Relaxed structures: Y8As4PSe3

One point defect at a time was put into Y8As4PSe3: Se vacancy; Y vacancy (next to 3 As, 1 P and 2 Se); O interstitial. The perfect cell has 32 atoms. Its lattice was held, and the atoms relaxed.

Y8As4PSe3 (R-3m), relaxed in r2SCAN:
{"group": "R-3m", "cell": {"a": 8.179, "c": 20.021}, "sites": [["As", "3a", 0, 0, 0], ["As", "9e", 0, 0.5, 0], ["P", "3b", 0, 0, 0.5], ["Se", "9d", 0, 0.5, 0.5], ["Y", "6c", 0, 0, 0.254], ["Y", "18h", 0.0082, 0.5041, 0.2515]]}

Y8As4PSe3 (R-3m), relaxed in PBEsol:
{"group": "R-3m", "cell": {"a": 8.08, "c": 19.763}, "sites": [["As", "3a", 0, 0, 0], ["As", "9e", 0, 0.5, 0], ["P", "3b", 0, 0, 0.5], ["Se", "9d", 0, 0.5, 0.5], ["Y", "6c", 0, 0, 0.2533], ["Y", "18h", 0.0077, 0.5038, 0.251]]}

Y8As4PSe3 (R-3m), relaxed in r2SCAN+rVV10:
{"group": "R-3m", "cell": {"a": 8.152, "c": 19.949}, "sites": [["As", "3a", 0, 0, 0], ["As", "9e", 0, 0.5, 0], ["P", "3b", 0, 0, 0.5], ["Se", "9d", 0, 0.5, 0.5], ["Y", "6c", 0, 0, 0.2538], ["Y", "18h", 0.008, 0.504, 0.2514]]}

A neutral Se vacancy in Y8As4PSe3 (R-3m), 32-atom cell, relaxed in r2SCAN:
{"group": "C2/m", "cell": {"a": 14.167, "b": 8.179, "c": 14.158, "beta": 109.48}, "sites": [["As", "4i", 0.2487, 0.5, 0.247], ["As", "4i", 0.2492, 0, 0.2487], ["As", "8j", 0.0003, 0.2493, 0.7512], ["P", "2b", 0, 0.5, 0], ["P", "2c", 0, 0, 0.5], ["Se", "2d", 0, 0.5, 0.5], ["Se", "4e", 0.25, 0.25, 0], ["Se", "4f", 0.25, 0.25, 0.5], ["Y", "4i", 0.1196, 0, 0.3715], ["Y", "4i", 0.1203, 0.5, 0.8741], ["Y", "4i", 0.1226, 0.5, 0.3681], ["Y", "4i", 0.1243, 0, 0.8713], ["Y", "8j", 0.1229, 0.2547, 0.1249], ["Y", "8j", 0.124, 0.2439, 0.628]]}

A neutral Se vacancy in Y8As4PSe3 (R-3m), 32-atom cell, relaxed in PBEsol:
{"group": "C2/m", "cell": {"a": 13.995, "b": 8.08, "c": 13.977, "beta": 109.5}, "sites": [["As", "4i", 0.2486, 0.5, 0.2468], ["As", "4i", 0.2491, 0, 0.2487], ["As", "8j", 0.0003, 0.2494, 0.7512], ["P", "2b", 0, 0.5, 0], ["P", "2c", 0, 0, 0.5], ["Se", "2d", 0, 0.5, 0.5], ["Se", "4e", 0.25, 0.25, 0], ["Se", "4f", 0.25, 0.25, 0.5], ["Y", "4i", 0.1201, 0, 0.3723], ["Y", "4i", 0.1209, 0.5, 0.8746], ["Y", "4i", 0.123, 0.5, 0.3694], ["Y", "4i", 0.1244, 0, 0.8716], ["Y", "8j", 0.123, 0.2545, 0.1247], ["Y", "8j", 0.1238, 0.2444, 0.627]]}

A neutral Se vacancy in Y8As4PSe3 (R-3m), 32-atom cell, relaxed in r2SCAN+rVV10:
{"group": "C2/m", "cell": {"a": 14.119, "b": 8.152, "c": 14.108, "beta": 109.49}, "sites": [["As", "4i", 0.2486, 0.5, 0.2468], ["As", "4i", 0.2492, 0, 0.2487], ["As", "8j", 0.0003, 0.2493, 0.7511], ["P", "2b", 0, 0.5, 0], ["P", "2c", 0, 0, 0.5], ["Se", "2d", 0, 0.5, 0.5], ["Se", "4e", 0.25, 0.25, 0], ["Se", "4f", 0.25, 0.25, 0.5], ["Y", "4i", 0.1198, 0, 0.3717], ["Y", "4i", 0.1205, 0.5, 0.8742], ["Y", "4i", 0.1228, 0.5, 0.3684], ["Y", "4i", 0.1242, 0, 0.8716], ["Y", "8j", 0.1228, 0.2542, 0.1247], ["Y", "8j", 0.1241, 0.244, 0.6279]]}

A neutral Y vacancy (next to 3 As, 1 P and 2 Se) in Y8As4PSe3 (R-3m), 32-atom cell, relaxed in r2SCAN:
31
Lattice="-8.1795 0 0 4.0897 -7.0836 0 0 4.7224 13.3475" pbc="T T T"
As -2.034 -3.548 0.002
As -8.14 -0.023 0.021
Y 0.053 -4.753 1.524
Y -4.108 -4.704 1.583
Y -6.073 -1.216 1.61
Y -2.07 -1.174 1.583
Se -2.037 -5.896 3.341
P -4.075 -2.369 3.345
Se -0.002 -2.371 3.341
Se -2.041 1.178 3.338
Y -2.097 -3.512 5.04
Y 2.091 -3.513 5.041
Y -4.092 -0.054 5.041
Y -0.004 0.002 5.092
As -4.09 -4.712 6.681
As -0.022 -4.71 6.673
As -2.054 -1.185 6.681
As 2.039 -1.177 6.679
Y -4.125 -2.341 8.32
Y -2.033 1.174 8.348
Y 0.013 -2.271 8.37
Y -6.206 1.124 8.37
Se -4.09 0.006 10.015
P -0.071 0.041 9.963
Se -6.135 3.542 10.015
Se -2.051 3.539 10.015
Y -1.989 -1.163 11.708
Y 0.013 2.304 11.708
Y -4.088 2.36 11.756
As 0.023 -2.366 13.33
As -6.119 1.163 13.33

A neutral Y vacancy (next to 3 As, 1 P and 2 Se) in Y8As4PSe3 (R-3m), 32-atom cell, relaxed in PBEsol:
31
Lattice="-8.0803 0 0 4.0401 -6.9977 0 0 4.6652 13.1751" pbc="T T T"
As -2.01 -3.505 0.003
As -8.063 -0.01 0.001
Y 0.044 -4.691 1.525
Y -4.055 -4.645 1.579
Y -6.001 -1.201 1.579
Y -2.045 -1.164 1.579
Se -2.013 -5.831 3.291
P -4.031 -2.338 3.295
Se 0.003 -2.339 3.291
Se -2.016 1.164 3.296
Y -2.069 -3.471 4.962
Y 2.063 -3.472 4.966
Y -4.042 -0.051 4.966
Y -0.004 0.002 5.014
As -0.019 -4.654 6.59
As 4.038 -4.657 6.598
As -2.028 -1.169 6.598
As 2.015 -1.164 6.592
Y -4.07 -2.315 8.22
Y 0.011 -2.252 8.266
Y -6.125 1.116 8.266
Y -2.01 1.161 8.257
P -0.053 0.031 9.849
Se 2.016 -3.481 9.904
Se -4.058 -0.006 9.904
Se -6.06 3.499 9.886
Y -1.968 -1.15 11.551
Y -4.038 2.332 11.595
Y 0.011 2.28 11.551
As 0.046 -2.322 13.139
As 2.034 1.122 13.139

A neutral Y vacancy (next to 3 As, 1 P and 2 Se) in Y8As4PSe3 (R-3m), 32-atom cell, relaxed in r2SCAN+rVV10:
31
Lattice="-8.1517 0 0 4.0759 -7.0596 0 0 4.7064 13.2996" pbc="T T T"
As -2.027 -3.536 0.002
As -8.119 -0.019 0.014
Y 0.051 -4.736 1.523
Y -4.094 -4.688 1.58
Y -6.053 -1.211 1.6
Y -2.063 -1.17 1.58
Se -2.03 -5.877 3.326
P -4.063 -2.361 3.331
Se -0.001 -2.363 3.326
Se -2.034 1.174 3.326
Y -2.088 -3.501 5.019
Y 2.083 -3.502 5.021
Y -4.078 -0.053 5.021
Y -0.004 0.002 5.07
As -4.077 -4.697 6.659
As -0.021 -4.694 6.65
As -2.047 -1.18 6.659
As 2.033 -1.173 6.654
Y -4.11 -2.334 8.292
Y 0.014 -2.266 8.341
Y -6.182 1.121 8.341
Y -2.026 1.17 8.323
P -0.064 0.037 9.933
Se 2.033 -3.524 9.986
Se -4.083 0.002 9.986
Se -6.114 3.53 9.978
Y -1.984 -1.159 11.665
Y 0.012 2.298 11.665
Y -4.074 2.352 11.711
As 0.029 -2.354 13.276
As -6.099 1.152 13.276

A neutral O interstitial in Y8As4PSe3 (R-3m), 32-atom cell, relaxed in r2SCAN:
{"group": "R3m", "cell": {"a": 8.179, "c": 40.043}, "sites": [["As", "3a", 0, 0, 0.501], ["As", "3a", 0, 0, 0.9926], ["As", "9b", 0.1688, 0.3377, 0.3343], ["As", "9b", 0.1699, 0.3398, 0.833], ["O", "3a", 0, 0, 0.0627], ["P", "3a", 0, 0, 0.2494], ["P", "3a", 0, 0, 0.7498], ["Se", "9b", 0.001, 0.5005, 0.2496], ["Se", "9b", 0.1846, 0.3692, 0.0858], ["Y", "3a", 0, 0, 0.1195], ["Y", "3a", 0, 0, 0.3717], ["Y", "3a", 0, 0, 0.6273], ["Y", "3a", 0, 0, 0.8727], ["Y", "9b", 0.0063, 0.5031, 0.874], ["Y", "9b", 0.1724, 0.3448, 0.9585], ["Y", "9b", 0.1728, 0.3456, 0.4601], ["Y", "9b", 0.1803, 0.3607, 0.7098]]}

A neutral O interstitial in Y8As4PSe3 (R-3m), 32-atom cell, relaxed in PBEsol:
{"group": "R3m", "cell": {"a": 8.08, "c": 39.525}, "sites": [["As", "3a", 0, 0, 0.0071], ["As", "3a", 0, 0, 0.4992], ["As", "9b", 0.0053, 0.5027, 0.9991], ["As", "9b", 0.007, 0.5035, 0.5002], ["O", "3a", 0, 0, 0.9375], ["P", "3a", 0, 0, 0.2504], ["P", "3a", 0, 0, 0.7507], ["Se", "9b", 0.0351, 0.5175, 0.2476], ["Se", "9b", 0.1668, 0.3335, 0.0837], ["Y", "3a", 0, 0, 0.1271], ["Y", "3a", 0, 0, 0.3733], ["Y", "3a", 0, 0, 0.6282], ["Y", "3a", 0, 0, 0.8802], ["Y", "9b", 0.0112, 0.5056, 0.3749], ["Y", "9b", 0.0122, 0.5061, 0.8733], ["Y", "9b", 0.0251, 0.5125, 0.6234], ["Y", "9b", 0.1694, 0.3388, 0.4589]]}

A neutral O interstitial in Y8As4PSe3 (R-3m), 32-atom cell, relaxed in r2SCAN+rVV10:
{"group": "R3m", "cell": {"a": 8.152, "c": 39.899}, "sites": [["As", "3a", 0, 0, 0.501], ["As", "3a", 0, 0, 0.9927], ["As", "9b", 0.169, 0.3379, 0.3343], ["As", "9b", 0.1699, 0.3399, 0.833], ["O", "3a", 0, 0, 0.0627], ["P", "3a", 0, 0, 0.2494], ["P", "3a", 0, 0, 0.7497], ["Se", "9b", 0.0009, 0.5004, 0.2496], ["Se", "9b", 0.1845, 0.369, 0.0858], ["Y", "3a", 0, 0, 0.1196], ["Y", "3a", 0, 0, 0.3717], ["Y", "3a", 0, 0, 0.6272], ["Y", "3a", 0, 0, 0.8728], ["Y", "9b", 0.0061, 0.503, 0.8741], ["Y", "9b", 0.1723, 0.3446, 0.9585], ["Y", "9b", 0.1727, 0.3455, 0.4601], ["Y", "9b", 0.18, 0.36, 0.7098]]}
